Relaxed structures: YCuSTe

In YCuSTe, every Cu atom was replaced by Li or Au. Each began in the structure of YCuSTe, and the atoms and the lattice relaxed within its symmetry.

YCuSTe (R-3m), relaxed in HSE06 (our DFT code):
{"group": "R-3m", "cell": {"a": 4.409, "c": 33.909}, "sites": [["Cu", "6c", 0, 0, 0.3074], ["S", "6c", 0, 0, 0.1966], ["Te", "6c", 0, 0, 0.3855], ["Y", "6c", 0, 0, 0.1133]]}

YCuSTe (R-3m), relaxed in BEEF-vdW (VASP):
{"group": "R-3m", "cell": {"a": 4.434, "c": 34.344}, "sites": [["Cu", "6c", 0, 0, 0.3085], ["S", "6c", 0, 0, 0.1968], ["Te", "6c", 0, 0, 0.386], ["Y", "6c", 0, 0, 0.1137]]}

YCuSTe (R-3m), relaxed in LDA (VASP):
{"group": "R-3m", "cell": {"a": 4.305, "c": 33.148}, "sites": [["Cu", "6c", 0, 0, 0.3062], ["S", "6c", 0, 0, 0.1961], ["Te", "6c", 0, 0, 0.3844], ["Y", "6c", 0, 0, 0.1122]]}

YCuSTe (R-3m), relaxed in r2SCAN+D3(BJ) (our DFT code):
{"group": "R-3m", "cell": {"a": 4.362, "c": 33.822}, "sites": [["Cu", "6c", 0, 0, 0.3074], ["S", "6c", 0, 0, 0.1966], ["Te", "6c", 0, 0, 0.3847], ["Y", "6c", 0, 0, 0.1125]]}

YCuSTe (R-3m), relaxed in HSE12 (our DFT code):
{"group": "R-3m", "cell": {"a": 4.41, "c": 33.903}, "sites": [["Cu", "6c", 0, 0, 0.3074], ["S", "6c", 0, 0, 0.1967], ["Te", "6c", 0, 0, 0.3856], ["Y", "6c", 0, 0, 0.1134]]}

YCuSTe (R-3m), relaxed in vdW-DF2 (SIESTA):
{"group": "R-3m", "cell": {"a": 4.518, "c": 35.34}, "sites": [["Cu", "6c", 0, 0, 0.3121], ["S", "6c", 0, 0, 0.1967], ["Te", "6c", 0, 0, 0.3881], ["Y", "6c", 0, 0, 0.1143]]}

YLiSTe (R-3m), relaxed in PBEsol (our DFT code):
{"group": "R-3m", "cell": {"a": 4.47, "c": 33.554}, "sites": [["Li", "6c", 0, 0, 0.3053], ["S", "6c", 0, 0, 0.197], ["Te", "6c", 0, 0, 0.3887], ["Y", "6c", 0, 0, 0.115]]}

YLiSTe (R-3m), relaxed in BEEF-vdW (VASP):
{"group": "R-3m", "cell": {"a": 4.528, "c": 34.314}, "sites": [["Li", "6c", 0, 0, 0.3058], ["S", "6c", 0, 0, 0.197], ["Te", "6c", 0, 0, 0.3881], ["Y", "6c", 0, 0, 0.1152]]}

YLiSTe (R-3m), relaxed in LDA (VASP):
{"group": "R-3m", "cell": {"a": 4.429, "c": 33.232}, "sites": [["Li", "6c", 0, 0, 0.3053], ["S", "6c", 0, 0, 0.1969], ["Te", "6c", 0, 0, 0.3884], ["Y", "6c", 0, 0, 0.1147]]}

YLiSTe (R-3m), relaxed in r2SCAN+D3(BJ) (our DFT code):
{"group": "R-3m", "cell": {"a": 4.486, "c": 33.884}, "sites": [["Li", "6c", 0, 0, 0.3056], ["S", "6c", 0, 0, 0.197], ["Te", "6c", 0, 0, 0.3881], ["Y", "6c", 0, 0, 0.1148]]}

YLiSTe (R-3m), relaxed in HSE12 (our DFT code):
{"group": "R-3m", "cell": {"a": 4.502, "c": 33.96}, "sites": [["Li", "6c", 0, 0, 0.3055], ["S", "6c", 0, 0, 0.197], ["Te", "6c", 0, 0, 0.3883], ["Y", "6c", 0, 0, 0.1151]]}

YLiSTe (R-3m), relaxed in vdW-DF2 (SIESTA):
{"group": "R-3m", "cell": {"a": 4.609, "c": 35.025}, "sites": [["Li", "6c", 0, 0, 0.3055], ["S", "6c", 0, 0, 0.1971], ["Te", "6c", 0, 0, 0.3883], ["Y", "6c", 0, 0, 0.1155]]}

YAuSTe (R-3m), unstable to distortion according to a learned potential, relaxed in PBEsol (our DFT code):
{"group": "R-3m", "cell": {"a": 4.439, "c": 34.423}, "sites": [["Au", "6c", 0, 0, 0.3113], ["S", "6c", 0, 0, 0.1961], ["Te", "6c", 0, 0, 0.3922], ["Y", "6c", 0, 0, 0.116]]}

YAuSTe (R-3m), unstable to distortion according to a learned potential, relaxed in r2SCAN (our DFT code):
{"group": "R-3m", "cell": {"a": 4.487, "c": 35.128}, "sites": [["Au", "6c", 0, 0, 0.3132], ["S", "6c", 0, 0, 0.1961], ["Te", "6c", 0, 0, 0.3925], ["Y", "6c", 0, 0, 0.1164]]}

YAuSTe (R-3m), unstable to distortion according to a learned potential, relaxed in BEEF-vdW (VASP):
{"group": "R-3m", "cell": {"a": 4.536, "c": 35.402}, "sites": [["Au", "6c", 0, 0, 0.3126], ["S", "6c", 0, 0, 0.1962], ["Te", "6c", 0, 0, 0.3936], ["Y", "6c", 0, 0, 0.1172]]}

YAuSTe (R-3m), unstable to distortion according to a learned potential, relaxed in LDA (VASP):
{"group": "R-3m", "cell": {"a": 4.402, "c": 34.178}, "sites": [["Au", "6c", 0, 0, 0.3114], ["S", "6c", 0, 0, 0.196], ["Te", "6c", 0, 0, 0.3923], ["Y", "6c", 0, 0, 0.1159]]}

YAuSTe (R-3m), unstable to distortion according to a learned potential, relaxed in r2SCAN+D3(BJ) (our DFT code):
{"group": "R-3m", "cell": {"a": 4.459, "c": 34.885}, "sites": [["Au", "6c", 0, 0, 0.3127], ["S", "6c", 0, 0, 0.1961], ["Te", "6c", 0, 0, 0.3925], ["Y", "6c", 0, 0, 0.1161]]}

YAuSTe (R-3m), unstable to distortion according to a learned potential, relaxed in HSE12 (our DFT code):
{"group": "R-3m", "cell": {"a": 4.489, "c": 34.83}, "sites": [["Au", "6c", 0, 0, 0.3117], ["S", "6c", 0, 0, 0.1962], ["Te", "6c", 0, 0, 0.3922], ["Y", "6c", 0, 0, 0.1163]]}

YAuSTe (R-3m), unstable to distortion according to a learned potential, relaxed in vdW-DF2 (SIESTA):
{"group": "R-3m", "cell": {"a": 4.621, "c": 36.613}, "sites": [["Au", "6c", 0, 0, 0.3155], ["S", "6c", 0, 0, 0.1958], ["Te", "6c", 0, 0, 0.3964], ["Y", "6c", 0, 0, 0.1179]]}
